Crystal record: Y2TaNbO8 (I-4)

This crystal was built from YNbO4 (I41/a) by making a 1 + 1 superlattice of Nb and Ta (001) planes.

We optimised the atoms and lattice with plane-wave r2SCAN in VASP, keeping the symmetry. We then ran the hybrid HSE06 (VASP) on the result. For comparison we relaxed it with PBEsol (VASP) and the machine-learned potential SevenNet-0.

Computing times, on virtual CPUs of a shared Intel Xeon server
Method | k-points | One run
r2SCAN (VASP) | 5×5×5 | 4.3 min on 1 CPU
PBEsol (VASP) | 5×5×5 | 2.5 min on 1 CPU
mBJ (VASP) | 5×5×5 | 20 min on 1 CPU
mBEEF (VASP) | 5×5×5 | 5.7 min on 1 CPU
HSE06 (VASP) | 3×3×3 | 7.6 min on 8 CPUs
MN12-SX (VASP) | 3×3×3 | 8 min on 8 CPUs
HSE06+BSE (VASP) | 5×5×5 | 13 min on 16 CPUs
SevenNet-0 | n/a | under 1 s on 1 CPU
One run is the wall time to compute the 12-atom cell from scratch, at fixed geometry with those k-points, plus any analysis of its bands, orbitals and charges, which differs between methods. The time of a method with +BSE in its name includes its semilocal bands and screening, but not the run whose gap it borrows.

A machine-learned potential finds that this structure, once disturbed, distorts and gains at least 7 meV per atom. Optical values are for the mean permittivity over polarisations, from direct transitions, broadened by 0.1 eV or more, and lack excitons, local fields and phonons. They have a k-mesh of their own (8×8×8), which can leave them a few per cent off. For HSE06 they come from the transitions of r2SCAN, all moved by the difference between the direct gaps, which can jump by a few tenths of an eV where that gap changes its k-point or its bands. The onset of absorption is not the band gap. In tests on known crystals, it was typically 23% too low in PBEsol and 8% too low in r2SCAN, but 9% too high with the hybrid HSE06. In tests on transparent crystals, the index at 589 nm was typically 11% too high in PBEsol and 6% too high in r2SCAN, and 3 or 4% off with the hybrid HSE06.

The crystal is tetragonal, I-4 (No. 82), with a = 5.201 Å, c = 10.971 Å. Its sites are O 8g (0.321, 0.252, 0.0903), 8g (0.250, 0.321, 0.3405); Y 2d (1/2, 0, 1/4), 2a (0, 0, 0); Ta 2c (0, 1/2, 1/4); Nb 2b (0, 0, 1/2). Y has 8 O at 2.34 to 2.38 Å; Ta has 4 O at 1.88 Å; Nb has 4 O at 1.87 Å.

At 0 K, SevenNet-0 finds it unstable against strain.

Band gap (eV): r2SCAN gives 4.38, HSE06 gives 5.50, PBEsol gives 3.88
Formation energy (eV/atom): r2SCAN gives −3.554, PBEsol gives −3.324, SevenNet-0 gives −3.205
Volume per atom (Å³): r2SCAN gives 12.37, PBEsol gives 12.11, SevenNet-0 gives 12.80
Onset of strong absorption (10 per μm), in eV: r2SCAN gives 4.82, HSE06 gives 5.90, PBEsol gives 4.31
Reflectance at 589 nm (%): r2SCAN gives 14.0, HSE06 gives 12.3, PBEsol gives 16.3
Refractive index at 589 nm: r2SCAN gives 2.19, HSE06 gives 2.08, PBEsol gives 2.35

In r2SCAN the gap is indirect; the valence edge is mainly O p; the conduction edge is mainly Nb d. Excitons were added by the Bethe-Salpeter equation (HSE06+BSE, in VASP), on PBEsol bands moved rigidly to the gap of HSE06. In tests, such excitons' binding energies lay up to 35% above those of published calculations. The ions are held still. In a polar crystal their screening weakens the real binding, at times severalfold if it is well under 1 eV. The equation's k-mesh and limited bands can put its refractive index 5% off, or 10% near the absorption edge. HSE06's gap is often 1 to 3 eV too narrow in a wide-gap crystal, and about 1 eV in a thin film, which puts the excitons too low by as much, and an index up to 15% too high. In HSE06+BSE, the lowest direct exciton's binding energy is 1.05 eV, the lowest bright exciton's energy is 5.20 eV and the mean refractive index at 589 nm is 2.18. The binding energy counts from the smallest direct gap, and that exciton is dark or weak.